Relaxed structures: BAlPSb

In BAlPSb at 4 GPa, every Sb atom was replaced by As or Bi. Each began in the structure of BAlPSb, and the atoms and the lattice relaxed at 4 GPa within its symmetry.

BAlPBi (R3m), at 4 GPa, relaxed in PBEsol (Quantum ESPRESSO):
{"group": "R3m", "cell": {"a": 3.167, "c": 24.815}, "sites": [["Al", "3a", 0, 0, 0.4638], ["B", "3a", 0, 0, 0.0103], ["Bi", "3a", 0, 0, 0.9105], ["P", "3a", 0, 0, 0.3654]]}
